Relaxed structures: Nb3Ge

In Nb3Ge, one Ge atom in 8 was replaced by Al or As. All runs used one cell of 32 atoms, in which the atoms and the lattice relaxed.

Al substituting for Ge in Nb3Ge (Pm-3n), 1 in 8, relaxed in PBE (Quantum ESPRESSO):
{"group": "Im-3", "cell": {"a": 10.338}, "sites": [["Al", "2a", 0, 0, 0], ["Ge", "6b", 0, 0, 0.5], ["Ge", "8c", 0.25, 0.25, 0.25], ["Nb", "24g", 0, 0.1247, 0.2519], ["Nb", "24g", 0, 0.3751, 0.2486]]}

As substituting for Ge in Nb3Ge (Pm-3n), 1 in 8, relaxed in r2SCAN (VASP):
{"group": "Im-3", "cell": {"a": 10.284}, "sites": [["As", "2a", 0, 0, 0], ["Ge", "6b", 0, 0, 0.5], ["Ge", "8c", 0.25, 0.25, 0.25], ["Nb", "24g", 0, 0.1244, 0.2495], ["Nb", "24g", 0, 0.3759, 0.2507]]}
